Relaxed structures: Ru4PtCu4Al3

Biaxial strain was applied to Ru4PtCu4Al3 in the (001) plane. Positive strain is tensile. Indices refer to the conventional cell of the ordered crystal (Cm). The atoms and the rest of the lattice relaxed, so that the only stress is the imposed one.

Ru4PtCu4Al3 (Cm), spin-polarized, relaxed in PBE:
{"group": "Cm", "cell": {"a": 8.189, "b": 4.773, "c": 8.496, "beta": 102.02}, "sites": [["Al", "2a", 0.0813, 0.5, 0.3018], ["Al", "2a", 0.2757, 0.5, 0.8974], ["Al", "2a", 0.3083, 0, 0.0636], ["Cu", "4b", 0.056, 0.2504, 0.0344], ["Cu", "4b", 0.4591, 0.2534, 0.4954], ["Pt", "2a", 0.2348, 0.5, 0.6102], ["Ru", "2a", 0.1052, 0, 0.7674], ["Ru", "2a", 0.1934, 0, 0.3291], ["Ru", "2a", 0.3575, 0.5, 0.2064], ["Ru", "2a", 0.4135, 0, 0.7646]]}

Ru4PtCu4Al3 (Cm), -2% biaxial strain in the (001) plane, spin-polarized, relaxed in PBE:
{"group": "Cm", "cell": {"a": 8.026, "b": 4.678, "c": 8.666, "beta": 101.17}, "sites": [["Al", "2a", 0.1891, 0.5, 0.9392], ["Al", "2a", 0.2182, 0, 0.1034], ["Al", "2a", 0.4265, 0, 0.6991], ["Cu", "4b", 0.0447, 0.2459, 0.5035], ["Cu", "4b", 0.4413, 0.2493, 0.9659], ["Pt", "2a", 0.2701, 0, 0.3853], ["Ru", "2a", 0.0812, 0.5, 0.2318], ["Ru", "2a", 0.1423, 0, 0.7928], ["Ru", "2a", 0.3027, 0.5, 0.6778], ["Ru", "2a", 0.398, 0.5, 0.2319]]}

Ru4PtCu4Al3 (Cm), -1% biaxial strain in the (001) plane, spin-polarized, relaxed in PBE:
{"group": "Cm", "cell": {"a": 8.107, "b": 4.726, "c": 8.577, "beta": 101.53}, "sites": [["Al", "2a", 0.0772, 0.5, 0.3014], ["Al", "2a", 0.2796, 0.5, 0.8971], ["Al", "2a", 0.3097, 0, 0.0618], ["Cu", "4b", 0.0576, 0.2506, 0.0344], ["Cu", "4b", 0.4568, 0.254, 0.496], ["Pt", "2a", 0.2317, 0.5, 0.6123], ["Ru", "2a", 0.1035, 0, 0.7677], ["Ru", "2a", 0.1952, 0, 0.3255], ["Ru", "2a", 0.3575, 0.5, 0.2068], ["Ru", "2a", 0.4166, 0, 0.7667]]}

Ru4PtCu4Al3 (Cm), +1% biaxial strain in the (001) plane, spin-polarized, relaxed in PBE:
{"group": "Cm", "cell": {"a": 8.271, "b": 4.821, "c": 8.425, "beta": 102.76}, "sites": [["Al", "2a", 0.1935, 0.5, 0.9339], ["Al", "2a", 0.2308, 0, 0.1027], ["Al", "2a", 0.414, 0, 0.6981], ["Cu", "4b", 0.0372, 0.2476, 0.5051], ["Cu", "4b", 0.4467, 0.2499, 0.9661], ["Pt", "2a", 0.2596, 0, 0.3915], ["Ru", "2a", 0.0909, 0.5, 0.2385], ["Ru", "2a", 0.1424, 0, 0.7939], ["Ru", "2a", 0.3078, 0.5, 0.6665], ["Ru", "2a", 0.3932, 0.5, 0.2325]]}

Ru4PtCu4Al3 (Cm), +2% biaxial strain in the (001) plane, spin-polarized, relaxed in PBE:
{"group": "Cm", "cell": {"a": 8.353, "b": 4.869, "c": 8.355, "beta": 103.58}, "sites": [["Al", "2a", 0.1954, 0.5, 0.9306], ["Al", "2a", 0.2386, 0, 0.1031], ["Al", "2a", 0.409, 0, 0.6982], ["Cu", "4b", 0.0333, 0.2493, 0.5056], ["Cu", "4b", 0.4496, 0.2504, 0.9669], ["Pt", "2a", 0.2534, 0, 0.3926], ["Ru", "2a", 0.096, 0.5, 0.2424], ["Ru", "2a", 0.1418, 0, 0.7941], ["Ru", "2a", 0.3088, 0.5, 0.6616], ["Ru", "2a", 0.3913, 0.5, 0.2324]]}

Ru4PtCu4Al3 (Cm), +2% biaxial strain in the (001) plane, other dimensions held, spin-polarized, relaxed in PBE:
{"group": "Cm", "cell": {"a": 8.353, "b": 4.869, "c": 8.503, "beta": 102.25}, "sites": [["Al", "2a", 0.0875, 0.5, 0.3031], ["Al", "2a", 0.2724, 0.5, 0.8976], ["Al", "2a", 0.3076, 0, 0.0665], ["Cu", "4b", 0.0546, 0.2502, 0.0334], ["Cu", "4b", 0.46, 0.2523, 0.4953], ["Pt", "2a", 0.237, 0.5, 0.6093], ["Ru", "2a", 0.1091, 0, 0.7674], ["Ru", "2a", 0.1903, 0, 0.33], ["Ru", "2a", 0.3583, 0.5, 0.2052], ["Ru", "2a", 0.4087, 0, 0.7634]]}
